Relaxed structures: BeZn3Te4

In BeZn3Te4, one Te atom in 16 (next to 2 Be and 2 Zn) was replaced by Cl, Br or Sb. All runs used one cell of 32 atoms, in which the atoms and the lattice relaxed.

Cl substituting for Te (next to 2 Be and 2 Zn) in BeZn3Te4 (P-4m2), 1 in 16, relaxed in r2SCAN (VASP):
32
Lattice="0 8.4514 0 -8.436 0 0 4.218 4.2257 12.1065" pbc="T T T"
Be -6.291 6.339 0.036
Be -2.145 6.339 0.036
Te -6.322 4.223 1.317
Te -2.114 4.223 1.317
Te -6.322 8.454 1.317
Te -2.114 8.454 1.317
Zn -4.218 4.221 2.905
Zn 0 4.242 2.908
Zn 0 8.435 2.908
Zn -4.218 8.456 2.905
Te -4.218 6.339 4.44
Te -4.218 2.113 4.472
Te 0 2.113 4.457
Te 0 6.339 4.491
Zn -2.102 2.113 6.034
Zn 2.102 2.113 6.034
Zn -6.306 6.339 6.05
Zn -2.13 6.339 6.05
Te -2.108 4.215 7.619
Te 2.108 4.215 7.619
Te -2.108 8.462 7.619
Te 2.108 8.462 7.619
Zn -4.218 4.212 9.183
Zn 0 4.232 9.173
Zn 0 8.445 9.173
Zn -4.218 8.465 9.183
Te -4.218 6.339 10.738
Te 0 6.339 10.746
Te -4.218 10.564 10.775
Cl 0 10.564 11.112
Be -2.117 6.339 12.076
Be 2.117 6.339 12.076

Cl substituting for Te (next to 2 Be and 2 Zn) in BeZn3Te4 (P-4m2), 1 in 16, relaxed in PBEsol (VASP):
32
Lattice="0 8.3914 0 -8.3843 0 0 4.1922 4.1957 11.9748" pbc="T T T"
Te -6.279 4.202 1.292
Te -2.105 4.202 1.292
Te -6.279 8.385 1.292
Te -2.105 8.385 1.292
Zn -4.192 4.195 2.876
Zn 0 4.214 2.862
Zn -4.192 8.392 2.876
Zn 0 8.373 2.862
Te -4.192 2.098 4.428
Te 0 2.098 4.401
Te -4.192 6.294 4.415
Te 0 6.294 4.438
Zn -2.085 2.098 5.973
Zn 2.085 2.098 5.973
Zn -6.282 6.294 5.994
Zn -2.102 6.294 5.994
Te -2.088 4.183 7.548
Te 2.088 4.183 7.548
Te -2.088 8.404 7.548
Te 2.088 8.404 7.548
Zn -4.192 4.187 9.085
Zn 0 4.196 9.102
Zn -4.192 8.4 9.085
Zn 0 8.391 9.102
Te -4.192 6.294 10.637
Te 0 6.294 10.653
Te -4.192 10.489 10.658
Cl 0 10.489 10.914
Be -2.104 6.294 11.957
Be 2.104 6.294 11.957
Be -2.058 10.489 11.974
Be 2.058 10.489 11.974

Br substituting for Te (next to 2 Be and 2 Zn) in BeZn3Te4 (P-4m2), 1 in 16, relaxed in r2SCAN (VASP):
32
Lattice="0 8.4726 0 -8.4916 0 0 4.2458 4.2363 12.06" pbc="T T T"
Be -6.482 6.354 0.055
Be -2.01 6.354 0.055
Te -6.372 4.242 1.321
Te -2.12 4.242 1.321
Te -6.372 8.467 1.321
Te -2.12 8.467 1.321
Zn -4.246 4.242 2.897
Zn 0 4.237 2.907
Zn -4.246 8.467 2.897
Zn 0 8.472 2.907
Te -4.246 6.354 4.447
Te -4.246 2.118 4.457
Te 0 2.118 4.47
Te 0 6.354 4.468
Zn -2.12 2.118 6.022
Zn 2.12 2.118 6.022
Zn -6.362 6.354 6.023
Zn -2.13 6.354 6.023
Te -2.117 4.232 7.598
Te 2.117 4.232 7.598
Te -2.117 8.477 7.598
Te 2.117 8.477 7.598
Zn -4.246 4.251 9.139
Zn 0 4.273 9.144
Zn 0 8.436 9.144
Zn -4.246 8.458 9.139
Te -4.246 6.354 10.718
Te 0 6.354 10.734
Te -4.246 10.591 10.701
Br 0 10.591 10.817
Be -2.136 6.354 12.048
Be 2.136 6.354 12.048

Br substituting for Te (next to 2 Be and 2 Zn) in BeZn3Te4 (P-4m2), 1 in 16, relaxed in PBEsol (VASP):
32
Lattice="0 8.4147 0 -8.4293 0 0 4.2146 4.2073 11.9568" pbc="T T T"
Be -6.393 6.311 0.028
Be -2.036 6.311 0.028
Te -6.322 4.215 1.302
Te -2.107 4.215 1.302
Te -6.322 8.407 1.302
Te -2.107 8.407 1.302
Zn -4.215 4.212 2.871
Zn 0 4.214 2.875
Zn -4.215 8.41 2.871
Zn 0 8.408 2.875
Te -4.215 2.104 4.421
Te 0 2.104 4.421
Te -4.215 6.311 4.416
Te 0 6.311 4.431
Zn -2.102 2.104 5.969
Zn 2.102 2.104 5.969
Zn -6.319 6.311 5.979
Zn -2.11 6.311 5.979
Te -2.102 4.2 7.536
Te 2.102 4.2 7.536
Te -2.102 8.422 7.536
Te 2.102 8.422 7.536
Zn -4.215 4.216 9.069
Zn 0 4.251 9.069
Zn -4.215 8.406 9.069
Zn 0 8.371 9.069
Te -4.215 6.311 10.634
Te -4.215 10.518 10.621
Te 0 6.311 10.658
Br 0 10.518 10.732
Be -2.121 6.311 11.951
Be 2.121 6.311 11.951

Sb substituting for Te (next to 2 Be and 2 Zn) in BeZn3Te4 (P-4m2), 1 in 16, relaxed in r2SCAN (VASP):
32
Lattice="0 8.3998 0 -8.4517 0 0 4.2259 4.1999 12.1551" pbc="T T T"
Te -6.349 4.19 1.351
Te -2.103 4.19 1.351
Te -6.349 8.41 1.351
Te -2.103 8.41 1.351
Zn -4.226 4.189 2.914
Zn 0 4.175 2.937
Zn -4.226 8.411 2.914
Zn 0 8.425 2.937
Te -4.226 2.1 4.505
Te 0 2.1 4.541
Te -4.226 6.3 4.474
Te 0 6.3 4.491
Zn -6.332 6.3 6.051
Zn -2.12 6.3 6.051
Zn -6.325 10.5 6.094
Zn -2.127 10.5 6.094
Te -2.116 4.213 7.649
Te 2.116 4.213 7.649
Te -2.116 8.387 7.649
Te 2.116 8.387 7.649
Zn 0 4.107 9.223
Zn -4.226 4.191 9.227
Zn -4.226 8.409 9.227
Zn 0 8.493 9.223
Te -4.226 6.3 10.805
Te 0 6.3 10.786
Te -4.226 10.5 10.817
Sb 0 10.5 10.883
Be -2.111 6.3 12.146
Be 2.111 6.3 12.146
Be -2.105 10.5 12.153
Be 2.105 10.5 12.153

Sb substituting for Te (next to 2 Be and 2 Zn) in BeZn3Te4 (P-4m2), 1 in 16, relaxed in PBEsol (VASP):
32
Lattice="0 8.3298 0 -8.3902 0 0 4.1951 4.1649 12.0679" pbc="T T T"
Be -6.293 6.247 0
Be -2.098 6.247 0
Te -6.305 4.156 1.334
Te -2.085 4.156 1.334
Te -6.305 8.339 1.334
Te -2.085 8.339 1.334
Zn 0 4.14 2.916
Zn -4.195 4.156 2.882
Zn -4.195 8.339 2.882
Zn 0 8.355 2.916
Te -4.195 6.247 4.439
Te -4.195 2.082 4.465
Te 0 2.082 4.512
Te 0 6.247 4.46
Zn -6.285 6.247 6.009
Zn -2.105 6.247 6.009
Zn -6.275 10.412 6.047
Zn -2.115 10.412 6.047
Te -2.1 4.178 7.598
Te 2.1 4.178 7.598
Te -2.1 8.317 7.598
Te 2.1 8.317 7.598
Zn 0 4.071 9.16
Zn -4.195 4.157 9.164
Zn -4.195 8.338 9.164
Zn 0 8.424 9.16
Te -4.195 6.247 10.736
Te 0 6.247 10.712
Te -4.195 10.412 10.748
Sb 0 10.412 10.821
Be -2.094 6.247 12.056
Be 2.094 6.247 12.056
